Relaxed structures: Au2ZnSiSe4

A uniaxial stress strained Au2ZnSiSe4 along [001]. Positive strain is tensile. The atoms and the rest of the lattice relaxed, so that the only stress is the imposed one.

Au2ZnSiSe4 (Pmn21), relaxed in r2SCAN (VASP):
{"group": "Pmn2_1", "cell": {"a": 7.808, "b": 7.446, "c": 6.725}, "sites": [["Au", "4b", 0.1984, 0.2593, 0.5631], ["Se", "2a", 0, 0.4122, 0.3227], ["Se", "2a", 0, 0.6717, 0.8322], ["Se", "4b", 0.2368, 0.8495, 0.4023], ["Si", "2a", 0, 0.6807, 0.4921], ["Zn", "2a", 0, 0.3484, 0.881]]}

Au2ZnSiSe4 (Pmn21), -1% uniaxial strain along [001], relaxed in r2SCAN (VASP):
{"group": "Pmn2_1", "cell": {"a": 7.818, "b": 7.476, "c": 6.667}, "sites": [["Au", "4b", 0.1978, 0.2603, 0.5619], ["Se", "2a", 0, 0.4142, 0.3205], ["Se", "2a", 0, 0.6708, 0.834], ["Se", "4b", 0.237, 0.8498, 0.403], ["Si", "2a", 0, 0.6818, 0.4915], ["Zn", "2a", 0, 0.3485, 0.883]]}

Au2ZnSiSe4 (Pmn21), -1% uniaxial strain along [001], relaxed in PBEsol (GPAW):
{"group": "Pmn2_1", "cell": {"a": 7.756, "b": 7.27, "c": 6.557}, "sites": [["Au", "4b", 0.2005, 0.2469, 0.5544], ["Se", "2a", 0, 0.4133, 0.3146], ["Se", "2a", 0, 0.6718, 0.8462], ["Se", "4b", 0.2387, 0.8612, 0.4091], ["Si", "2a", 0, 0.6846, 0.4953], ["Zn", "2a", 0, 0.3405, 0.8757]]}

Au2ZnSiSe4 (Pmn21), -2% uniaxial strain along [001], relaxed in r2SCAN (VASP):
{"group": "Pmn2_1", "cell": {"a": 7.835, "b": 7.524, "c": 6.6}, "sites": [["Au", "4b", 0.1976, 0.2624, 0.5607], ["Se", "2a", 0, 0.4167, 0.3186], ["Se", "2a", 0, 0.6698, 0.8365], ["Se", "4b", 0.2372, 0.8496, 0.404], ["Si", "2a", 0, 0.6833, 0.4909], ["Zn", "2a", 0, 0.3489, 0.8832]]}

Au2ZnSiSe4 (Pmn21), -2% uniaxial strain along [001], relaxed in PBEsol (GPAW):
{"group": "Pmn2_1", "cell": {"a": 7.77, "b": 7.301, "c": 6.491}, "sites": [["Au", "4b", 0.2001, 0.2479, 0.5531], ["Se", "2a", 0, 0.4153, 0.3126], ["Se", "2a", 0, 0.6702, 0.848], ["Se", "4b", 0.2388, 0.8618, 0.4103], ["Si", "2a", 0, 0.6862, 0.4944], ["Zn", "2a", 0, 0.3399, 0.8772]]}

Au2ZnSiSe4 (Pmn21), -3% uniaxial strain along [001], relaxed in r2SCAN (VASP):
{"group": "Pmn2_1", "cell": {"a": 7.851, "b": 7.556, "c": 6.533}, "sites": [["Au", "4b", 0.1971, 0.2634, 0.5595], ["Se", "2a", 0, 0.4189, 0.3166], ["Se", "2a", 0, 0.6682, 0.8385], ["Se", "4b", 0.2371, 0.8503, 0.4049], ["Si", "2a", 0, 0.6848, 0.4902], ["Zn", "2a", 0, 0.3481, 0.8848]]}

Au2ZnSiSe4 (Pmn21), -3% uniaxial strain along [001], relaxed in PBEsol (GPAW):
{"group": "Pmn2_1", "cell": {"a": 7.788, "b": 7.333, "c": 6.425}, "sites": [["Au", "4b", 0.1999, 0.2489, 0.5518], ["Se", "2a", 0, 0.417, 0.3109], ["Se", "2a", 0, 0.6687, 0.8498], ["Se", "4b", 0.2389, 0.8625, 0.4115], ["Si", "2a", 0, 0.6878, 0.4934], ["Zn", "2a", 0, 0.3393, 0.8782]]}

Au2ZnSiSe4 (Pmn21), -3% uniaxial strain along [001], other dimensions held, relaxed in r2SCAN (VASP):
{"group": "Pmn2_1", "cell": {"a": 7.809, "b": 7.438, "c": 6.533}, "sites": [["Au", "4b", 0.1969, 0.2586, 0.5586], ["Se", "2a", 0, 0.4183, 0.3158], ["Se", "2a", 0, 0.6711, 0.8389], ["Se", "4b", 0.2379, 0.8547, 0.4057], ["Si", "2a", 0, 0.6867, 0.4909], ["Zn", "2a", 0, 0.3469, 0.8845]]}

Au2ZnSiSe4 (Pmn21), -3% uniaxial strain along [001], other dimensions held, relaxed in PBEsol (GPAW):
{"group": "Pmn2_1", "cell": {"a": 7.742, "b": 7.242, "c": 6.425}, "sites": [["Au", "4b", 0.1992, 0.245, 0.551], ["Se", "2a", 0, 0.417, 0.3095], ["Se", "2a", 0, 0.6717, 0.8503], ["Se", "4b", 0.2399, 0.8648, 0.4125], ["Si", "2a", 0, 0.6887, 0.4942], ["Zn", "2a", 0, 0.3396, 0.8779]]}
